Relaxed structures: Ti3Cu

In Ti3Cu, every Cu atom was replaced by Li, Ni, Ag or Au. Each began in the structure of Ti3Cu, and the atoms and the lattice relaxed within its symmetry.

Ti3Cu (P4/mmm), relaxed in rMS-RPBEl (VASP):
{"group": "P4/mmm", "cell": {"a": 2.905, "c": 7.532}, "sites": [["Cu", "1b", 0, 0, 0.5], ["Ti", "1a", 0, 0, 0], ["Ti", "2h", 0.5, 0.5, 0.2675]]}

Ti3Cu (P4/mmm), relaxed in HSE06 (our DFT code):
{"group": "P4/mmm", "cell": {"a": 2.877, "c": 7.634}, "sites": [["Cu", "1b", 0, 0, 0.5], ["Ti", "1a", 0, 0, 0], ["Ti", "2h", 0.5, 0.5, 0.2629]]}

Ti3Li (P4/mmm), relaxed in r2SCAN (our DFT code):
{"group": "P4/mmm", "cell": {"a": 2.793, "c": 9.366}, "sites": [["Li", "1b", 0, 0, 0.5], ["Ti", "1a", 0, 0, 0], ["Ti", "2h", 0.5, 0.5, 0.2181]]}

Ti3Li (P4/mmm), relaxed in PBEsol (our DFT code):
{"group": "P4/mmm", "cell": {"a": 2.793, "c": 8.93}, "sites": [["Li", "1b", 0, 0, 0.5], ["Ti", "1a", 0, 0, 0], ["Ti", "2h", 0.5, 0.5, 0.2226]]}

Ti3Li (P4/mmm), relaxed in rMS-RPBEl (VASP):
{"group": "P4/mmm", "cell": {"a": 2.84, "c": 9.141}, "sites": [["Li", "1b", 0, 0, 0.5], ["Ti", "1a", 0, 0, 0], ["Ti", "2h", 0.5, 0.5, 0.2205]]}

Ti3Li (P4/mmm), relaxed in HSE06 (our DFT code):
{"group": "P4/mmm", "cell": {"a": 2.788, "c": 9.401}, "sites": [["Li", "1b", 0, 0, 0.5], ["Ti", "1a", 0, 0, 0], ["Ti", "2h", 0.5, 0.5, 0.2165]]}

Ti3Ni (P4/mmm), relaxed in rMS-RPBEl (VASP):
{"group": "P4/mmm", "cell": {"a": 2.983, "c": 6.887}, "sites": [["Ni", "1b", 0, 0, 0.5], ["Ti", "1a", 0, 0, 0], ["Ti", "2h", 0.5, 0.5, 0.2775]]}

Ti3Ag (P4/mmm), relaxed in r2SCAN (our DFT code):
{"group": "P4/mmm", "cell": {"a": 2.911, "c": 8.059}, "sites": [["Ag", "1b", 0, 0, 0.5], ["Ti", "1a", 0, 0, 0], ["Ti", "2h", 0.5, 0.5, 0.2444]]}

Ti3Ag (P4/mmm), relaxed in PBEsol (our DFT code):
{"group": "P4/mmm", "cell": {"a": 2.88, "c": 7.972}, "sites": [["Ag", "1b", 0, 0, 0.5], ["Ti", "1a", 0, 0, 0], ["Ti", "2h", 0.5, 0.5, 0.2437]]}

Ti3Ag (P4/mmm), relaxed in rMS-RPBEl (VASP):
{"group": "P4/mmm", "cell": {"a": 2.929, "c": 8.048}, "sites": [["Ag", "1b", 0, 0, 0.5], ["Ti", "1a", 0, 0, 0], ["Ti", "2h", 0.5, 0.5, 0.2461]]}

Ti3Ag (P4/mmm), relaxed in HSE06 (our DFT code):
{"group": "P4/mmm", "cell": {"a": 2.916, "c": 8.071}, "sites": [["Ag", "1b", 0, 0, 0.5], ["Ti", "1a", 0, 0, 0], ["Ti", "2h", 0.5, 0.5, 0.2433]]}

Ti3Au (P4/mmm), relaxed in rMS-RPBEl (VASP):
{"group": "P4/mmm", "cell": {"a": 2.964, "c": 7.797}, "sites": [["Au", "1b", 0, 0, 0.5], ["Ti", "1a", 0, 0, 0], ["Ti", "2h", 0.5, 0.5, 0.2526]]}

Ti3Au (P4/mmm), relaxed in HSE06 (our DFT code):
{"group": "P4/mmm", "cell": {"a": 2.946, "c": 7.849}, "sites": [["Au", "1b", 0, 0, 0.5], ["Ti", "1a", 0, 0, 0], ["Ti", "2h", 0.5, 0.5, 0.251]]}

Ti3Au (P4/mmm), held on the lattice of Ti3Cu, relaxed in r2SCAN (our DFT code):
{"group": "P4/mmm", "cell": {"a": 2.888, "c": 7.526}, "sites": [["Au", "1b", 0, 0, 0.5], ["Ti", "1a", 0, 0, 0], ["Ti", "2h", 0.5, 0.5, 0.2472]]}

Ti3Au (P4/mmm), held on the lattice of Ti3Cu, relaxed in PBEsol (our DFT code):
{"group": "P4/mmm", "cell": {"a": 2.856, "c": 7.468}, "sites": [["Au", "1b", 0, 0, 0.5], ["Ti", "1a", 0, 0, 0], ["Ti", "2h", 0.5, 0.5, 0.2453]]}

Ti3Au (P4/mmm), held on the lattice of Ti3Cu, relaxed in rMS-RPBEl (VASP):
{"group": "P4/mmm", "cell": {"a": 2.905, "c": 7.532}, "sites": [["Au", "1b", 0, 0, 0.5], ["Ti", "1a", 0, 0, 0], ["Ti", "2h", 0.5, 0.5, 0.2498]]}

Ti3Au (P4/mmm), held on the lattice of Ti3Cu, relaxed in HSE06 (our DFT code):
{"group": "P4/mmm", "cell": {"a": 2.878, "c": 7.634}, "sites": [["Au", "1b", 0, 0, 0.5], ["Ti", "1a", 0, 0, 0], ["Ti", "2h", 0.5, 0.5, 0.249]]}
